Crystal record: In4PAs3 (I-42m)

The starting structure is that of InAs (F-43m), with 1/4 of the As replaced by P in one ordered arrangement.

How was it computed?
The geometry is from PBE (Quantum ESPRESSO, 90 Ry cutoff) under symmetry constraints. Single-point runs followed with mBJ (VASP). Values from the machine-learned potential PET-OMat-S follow a separate relaxation.

Computing times, on virtual CPUs of a shared server
Method | k-points | One run
PBE (Quantum ESPRESSO) | 6×6×6 | 9.8 min on 8 CPUs
mBJ (VASP) | 6×6×6 | not given
PET-OMat-S | n/a | under 1 s on 1 CPU
One run is the wall time to compute the 8-atom cell from scratch, at fixed geometry with those k-points, plus any analysis of its bands, orbitals and charges, which differs between methods.

The formation energy's elemental references include orthorhombic P.

Where are the atoms?
The crystal is tetragonal (I-42m). Its primitive cell in extended XYZ format, in Å:
8
Lattice="-3.0654 3.0654 6.1296 3.0654 -3.0654 6.1296 3.0654 3.0654 -6.1296" pbc="T T T"
P 0 0 0
As 0 3.065 3.065
As 3.065 0 3.065
As 0 0 6.13
In 1.497 1.497 -1.506
In 1.568 1.568 4.623
In -1.568 1.568 7.636
In 1.568 -1.568 7.636

In has 3 As at 2.67 to 2.68 and 1 P at 2.60 Å.

What does the calculation predict?
Property | Method and value
Band gap (eV) | PBE gives 0.00, mBJ gives 0.59
Formation energy (eV/atom) | PBE gives −0.238, PET-OMat-S gives −0.230
Volume per atom (Å³) | PBE gives 28.80, PET-OMat-S gives 28.83
Bulk modulus (GPa) | PET-OMat-S gives 50
Harmonic-mean electron mass (m_e) | mBJ gives 0.045
Harmonic-mean hole mass (m_e) | mBJ gives 0.11

It has no band gap in PBE.

What has been measured?
The measured band gap is 0.611 eV at 0 K (Wei, 2011; on samples of about this composition whose sites are disordered), while mBJ gives 0.59 eV.

What is known of its stability?
At 0 K, PET-OMat-S finds no imaginary vibration in a supercell of 64 atoms.